Crystal record: Ba2Pd2Al (Fdd2)

This crystal was derived from Sr2Pd2Al (Fdd2) by replacing Sr by Ba.

Method
Structure relaxed by PBEsol in the program VASP. Relaxed separately: the machine-learned potential PET-OMat-S.

Computing times, on virtual CPUs of a shared Intel Xeon server
Method | k-points | One run
PBEsol (VASP) | 7×7×7 | 76 s on 16 CPUs
PET-OMat-S | n/a | under 1 s on 1 CPU
One run is the wall time to compute the 10-atom cell from scratch, at fixed geometry with those k-points, plus any analysis of its bands, orbitals and charges, which differs between methods.

The density of states is a broadened average over interpolated bands, and can be 20% or more from the value at the Fermi level itself.

Structure
data_Ba2Pd2Al
_symmetry_space_group_name_H-M 'Fdd2'
_symmetry_Int_Tables_number 43
_cell_length_a 10.619
_cell_length_b 15.779
_cell_length_c 6.198
_cell_angle_alpha 90
_cell_angle_beta 90
_cell_angle_gamma 90
loop_
_atom_site_label
_atom_site_fract_x
_atom_site_fract_y
_atom_site_fract_z
Al1 0 0 0.9928
Ba1 0.1689 0.0501 0.5238
Pd1 0.1597 0.1209 0.0331

Stability
At 0 K, PET-OMat-S finds no imaginary vibration in a supercell of 40 atoms.

Properties
Method | Formation energy (eV/atom) | Volume per atom (Å³) | Bulk modulus (GPa) | Density of states at E_F (states/eV per atom)
PBEsol | −0.570 | 25.96 | n/a | 0.68
PET-OMat-S | −0.567 | 28.03 | 39 | n/a

It has no band gap in PBEsol.